Relaxed structures: C13H10N4O5

In C13H10N4O5, every O atom was replaced by S, Se or Te. Each began in the structure of C13H10N4O5, and the atoms and the lattice relaxed within its symmetry.

C13H10N4S5 (C2), relaxed in rVV10:
{"group": "C2", "cell": {"a": 21.665, "b": 5.515, "c": 6.924, "beta": 107.48}, "sites": [["C", "2a", 0, 0.9195, 0], ["C", "4c", 0.0845, 0.8034, 0.7238], ["C", "4c", 0.0964, 0.977, 0.8786], ["C", "4c", 0.1336, 0.7474, 0.6382], ["C", "4c", 0.1569, 0.0921, 0.9462], ["C", "4c", 0.1943, 0.8608, 0.7049], ["C", "4c", 0.2051, 0.0333, 0.8585], ["H", "4c", 0.0376, 0.7156, 0.6676], ["H", "4c", 0.0542, 0.2275, 0.0206], ["H", "4c", 0.1651, 0.227, 0.0664], ["H", "4c", 0.232, 0.8127, 0.6376], ["H", "4c", 0.2479, 0.6216, 0.0869], ["N", "4c", 0.0479, 0.055, 0.9621], ["N", "4c", 0.1213, 0.5735, 0.4738], ["S", "2a", 0, 0.613, 0], ["S", "4c", 0.0695, 0.3464, 0.465], ["S", "4c", 0.1554, 0.6263, 0.2906]]}

C13H10N4S5 (C2), relaxed in r2SCAN+D3(BJ)-ATM:
{"group": "C2", "cell": {"a": 21.613, "b": 5.543, "c": 6.929, "beta": 107.25}, "sites": [["C", "2a", 0, 0.9178, 0], ["C", "4c", 0.084, 0.8038, 0.7243], ["C", "4c", 0.0957, 0.9753, 0.8779], ["C", "4c", 0.133, 0.7497, 0.639], ["C", "4c", 0.1559, 0.0894, 0.9448], ["C", "4c", 0.1934, 0.8614, 0.7051], ["C", "4c", 0.2041, 0.0313, 0.8581], ["H", "4c", 0.0374, 0.7167, 0.6687], ["H", "4c", 0.0529, 0.2231, 0.0164], ["H", "4c", 0.164, 0.2227, 0.0641], ["H", "4c", 0.231, 0.8138, 0.638], ["H", "4c", 0.2491, 0.6181, 0.0873], ["N", "4c", 0.0473, 0.0522, 0.9606], ["N", "4c", 0.1208, 0.5781, 0.4751], ["S", "2a", 0, 0.6159, 0], ["S", "4c", 0.0704, 0.353, 0.4691], ["S", "4c", 0.1544, 0.6305, 0.2942]]}

C13H10N4Se5 (C2), relaxed in rVV10:
{"group": "C2", "cell": {"a": 18.645, "b": 6.022, "c": 7.463, "beta": 105.8}, "sites": [["C", "2a", 0, 0.0908, 0], ["C", "4c", 0.0838, 0.2135, 0.4134], ["C", "4c", 0.0987, 0.0358, 0.3068], ["C", "4c", 0.1303, 0.2524, 0.5946], ["C", "4c", 0.1592, 0.8934, 0.3788], ["C", "4c", 0.1889, 0.0997, 0.6693], ["C", "4c", 0.2028, 0.9253, 0.5615], ["H", "4c", 0.0362, 0.3203, 0.3587], ["H", "4c", 0.0625, 0.8174, 0.0885], ["H", "4c", 0.1707, 0.7573, 0.2946], ["H", "4c", 0.2235, 0.1227, 0.8114], ["H", "4c", 0.2484, 0.8101, 0.6204], ["N", "4c", 0.0513, 0.9743, 0.1281], ["N", "4c", 0.1236, 0.441, 0.6993], ["Se", "2a", 0, 0.4052, 0], ["Se", "4c", 0.0441, 0.675, 0.6418], ["Se", "4c", 0.1458, 0.4278, 0.9632]]}

C13H10N4Se5 (C2), relaxed in r2SCAN+D3(BJ)-ATM:
{"group": "C2", "cell": {"a": 18.733, "b": 5.991, "c": 7.533, "beta": 107.22}, "sites": [["C", "2a", 0, 0.0888, 0], ["C", "4c", 0.0797, 0.2085, 0.4146], ["C", "4c", 0.0966, 0.0352, 0.31], ["C", "4c", 0.1264, 0.2512, 0.5948], ["C", "4c", 0.1585, 0.8986, 0.3827], ["C", "4c", 0.1875, 0.1074, 0.6695], ["C", "4c", 0.2027, 0.935, 0.564], ["H", "4c", 0.0303, 0.3073, 0.3588], ["H", "4c", 0.0589, 0.8134, 0.097], ["H", "4c", 0.171, 0.7649, 0.3], ["H", "4c", 0.2228, 0.1341, 0.8101], ["H", "4c", 0.2499, 0.8262, 0.6233], ["N", "4c", 0.0497, 0.9727, 0.1315], ["N", "4c", 0.1163, 0.4321, 0.7012], ["Se", "2a", 0, 0.4016, 0], ["Se", "4c", 0.042, 0.6677, 0.6427], ["Se", "4c", 0.1399, 0.4146, 0.9599]]}

C13H10N4Te5 (C2), relaxed in rVV10:
{"group": "C2", "cell": {"a": 19.245, "b": 6.65, "c": 7.876, "beta": 110.25}, "sites": [["C", "2a", 0, 0.0742, 0], ["C", "4c", 0.0766, 0.1605, 0.4137], ["C", "4c", 0.0997, 0.0321, 0.3027], ["C", "4c", 0.1269, 0.2159, 0.5862], ["C", "4c", 0.1713, 0.9496, 0.3621], ["C", "4c", 0.1967, 0.1215, 0.6493], ["C", "4c", 0.2185, 0.991, 0.5379], ["H", "4c", 0.0202, 0.2189, 0.3682], ["H", "4c", 0.0598, 0.8227, 0.098], ["H", "4c", 0.1884, 0.8528, 0.2725], ["H", "4c", 0.2264, 0.4239, 0.4131], ["H", "4c", 0.2342, 0.1529, 0.7863], ["N", "4c", 0.0504, 0.9673, 0.1304], ["N", "4c", 0.1049, 0.3624, 0.6874], ["Te", "2a", 0, 0.3999, 0], ["Te", "4c", 0.076, 0.6373, 0.5488], ["Te", "4c", 0.153, 0.3681, 0.9733]]}

C13H10N4Te5 (C2), relaxed in r2SCAN+D3(BJ)-ATM:
{"group": "C2", "cell": {"a": 19.382, "b": 6.673, "c": 7.875, "beta": 110.79}, "sites": [["C", "2a", 0, 0.0745, 0], ["C", "4c", 0.0756, 0.162, 0.4143], ["C", "4c", 0.0979, 0.0334, 0.3047], ["C", "4c", 0.1258, 0.2167, 0.5863], ["C", "4c", 0.1685, 0.9502, 0.3648], ["C", "4c", 0.195, 0.1237, 0.65], ["C", "4c", 0.2158, 0.9929, 0.5398], ["H", "4c", 0.0199, 0.2208, 0.3682], ["H", "4c", 0.0562, 0.8237, 0.1042], ["H", "4c", 0.1849, 0.8519, 0.2766], ["H", "4c", 0.2297, 0.4257, 0.4109], ["H", "4c", 0.2326, 0.156, 0.7862], ["N", "4c", 0.0485, 0.9687, 0.1331], ["N", "4c", 0.1048, 0.3631, 0.687], ["Te", "2a", 0, 0.3949, 0], ["Te", "4c", 0.0746, 0.6303, 0.55], ["Te", "4c", 0.1481, 0.3602, 0.9693]]}
